Orthorhombic Ca2Cr2Rh3C4 from first principles

The starting structure is that of Ca2Rh5B4 (Fmmm), with the Rh on one of its sites replaced by Cr, and B replaced by C.

VASP relaxed the atoms and the lattice in PBE, with PBE PAW potentials (C, Ca_pv, Cr_pv, Rh_pv), a 520 eV cutoff, Gaussian smearing of 0.1 eV and 6×6×6 k-points along the computed cell's own vectors. The spins are collinear and spin–orbit coupling is left out, so no moment has an orbital part. An atom's moment is the part within a sphere round it, so the atoms' moments needn't add up to the cell's.

Computing times, on virtual CPUs of a shared Intel Xeon server
Method | k-points | Work | Runs | Total CPU time
PBE (VASP) | 6×6×6 | 1 cell of 11 atoms, relaxed | 5 | 3.6 h
A total includes any relaxation, mostly from another method's geometry, and further runs for band edges, spin states, other properties or references, whose cells and meshes can differ.

The PBE formation energy is against the pure elements, each relaxed by the same method, and has no fitted corrections. In a test on known compounds, such values lay typically 0.05 eV per atom from measured enthalpies, and over 0.18 in one case of ten. It doesn't show whether the crystal is stable against other compounds.

Net spin moment of the 11-atom cell: PBE gives 0.00 μB
Formation energy: PBE gives −0.081 eV/atom
Volume: PBE gives 12.57 Å³ per atom

In PBE the state given has no atom with a moment of 0.1 μB or more, and no gap or one of under 0.1 eV. Its spins started with sizes of 3 μB on Cr. The crystal was first relaxed from a start with parallel spins, and two other patterns of signs were then tried at that geometry. Both ended with much the same moments as the first. An order that wasn't tried may lie lower. The relaxation kept the symmetry of the atoms and their starting spins. Any distortions of under 0.02 Å were then averaged out.

The crystal is orthorhombic, Fmmm (No. 69), with a = 5.292 Å, b = 9.868 Å, c = 10.594 Å. These and the sites are of the conventional cell, and the computed one has 11 atoms.

Element | Site | Position | Spin moment in PBE (μB)
C | 16m | 0, 0.3375, 0.1423 | 0.00
Ca | 8i | 0, 0, 0.1506 | 0.00
Cr | 8f | 1/4, 1/4, 1/4 | 0.00
Rh | 4b | 0, 0, 1/2 | 0.00
Rh | 8e | 1/4, 1/4, 0 | 0.00